Relaxed structures: TaSSe

A second layer was laid on a sheet of TaSSe, in different stackings. The atoms and the in-plane lattice relaxed, and the threefold axis kept the layers from sliding.

A sheet of TaSSe, relaxed in PBE+D3(BJ) (VASP):
3
Lattice="3.3747 0 0 -1.6874 2.9226 0 0 0 16.2482" pbc="T T F"
Se 0 1.948 6.501
Ta 0 0 8.231
S 0 1.948 9.745

A sheet of TaSSe, two layers, parallel, Se over S, relaxed in PBE+D3(BJ) (VASP):
6
Lattice="3.3696 0 0 -1.6848 2.9182 0 0 0 23.194" pbc="T T F"
Se 0 0 6.643
Ta 1.685 0.973 8.379
S 0 0 9.887
Se 0 0 13.305
Ta 1.685 0.973 15.031
S 0 0 16.551

A sheet of TaSSe, two layers, parallel, Se over Ta, relaxed in PBE+D3(BJ) (VASP):
6
Lattice="3.3681 0 0 -1.684 2.9169 0 0 0 22.494" pbc="T T F"
Se 0 0 6.548
Ta 1.684 0.972 8.281
S 0 0 9.793
Se 1.684 0.972 12.699
Ta 0 1.945 14.427
S 1.684 0.972 15.948

A sheet of TaSSe, two layers, parallel, Se over a hollow, relaxed in PBE+D3(BJ) (VASP):
6
Lattice="3.3684 0 0 -1.6842 2.9171 0 0 0 22.494" pbc="T T F"
Se 0 0 6.564
Ta 1.684 0.972 8.298
S 0 0 9.81
Se 0 1.945 12.684
Ta 0 0 14.411
S 0 1.945 15.929

A sheet of TaSSe, two layers, turned 180°, Se over S, relaxed in PBE+D3(BJ) (VASP):
6
Lattice="3.3695 0 0 -1.6848 2.9181 0 0 0 23.194" pbc="T T F"
Se 0 0 6.644
Ta 1.685 0.973 8.379
S 0 0 9.889
Se 0 0 13.303
Ta 0 1.945 15.031
S 0 0 16.55
